Relaxed structures: CuAlSi2N4

In CuAlSi2N4, one Al atom in 4 was replaced by Zn, In or Pb. All runs used one cell of 32 atoms, in which the atoms and the lattice relaxed.

Zn substituting for Al in CuAlSi2N4 (I-4), 1 in 4, spin-polarized, relaxed in PBE (VASP):
{"group": "I-4", "cell": {"a": 6.241, "c": 16.658}, "sites": [["Al", "2a", 0, 0, 0], ["Al", "2b", 0, 0, 0.5], ["Al", "2c", 0, 0.5, 0.25], ["Cu", "8g", 0.2481, 0.2512, 0.3752], ["N", "8g", 0.0287, 0.2234, 0.6864], ["N", "8g", 0.0304, 0.7365, 0.9403], ["N", "8g", 0.0308, 0.2349, 0.1911], ["N", "8g", 0.0313, 0.7329, 0.4423], ["Si", "4e", 0, 0, 0.2518], ["Si", "4f", 0, 0.5, 0.5015], ["Si", "8g", 0.2485, 0.7504, 0.3749], ["Zn", "2d", 0, 0.5, 0.75]]}

In substituting for Al in CuAlSi2N4 (I-4), 1 in 4, relaxed in PBE (VASP):
{"group": "I-4", "cell": {"a": 6.27, "c": 16.78}, "sites": [["Al", "2a", 0, 0, 0], ["Al", "2b", 0, 0, 0.5], ["Al", "2c", 0, 0.5, 0.25], ["Cu", "8g", 0.2417, 0.7489, 0.1235], ["In", "2d", 0, 0.5, 0.75], ["N", "8g", 0.03, 0.7315, 0.4437], ["N", "8g", 0.0307, 0.2147, 0.6833], ["N", "8g", 0.0316, 0.7369, 0.94], ["N", "8g", 0.0334, 0.2345, 0.1921], ["Si", "4e", 0, 0, 0.2516], ["Si", "4f", 0, 0.5, 0.5026], ["Si", "8g", 0.245, 0.7452, 0.3769]]}

Pb substituting for Al in CuAlSi2N4 (I-4), 1 in 4, spin-polarized, relaxed in PBE (VASP):
{"group": "I-4", "cell": {"a": 6.323, "c": 16.797}, "sites": [["Al", "2a", 0, 0, 0], ["Al", "2b", 0, 0, 0.5], ["Al", "2c", 0, 0.5, 0.25], ["Cu", "8g", 0.2391, 0.7478, 0.1232], ["N", "8g", 0.0295, 0.7284, 0.4455], ["N", "8g", 0.0309, 0.2011, 0.6779], ["N", "8g", 0.0324, 0.7383, 0.9395], ["N", "8g", 0.0351, 0.2339, 0.1928], ["Pb", "2d", 0, 0.5, 0.75], ["Si", "4e", 0, 0, 0.2525], ["Si", "4f", 0, 0.5, 0.5045], ["Si", "8g", 0.242, 0.2579, 0.1217]]}
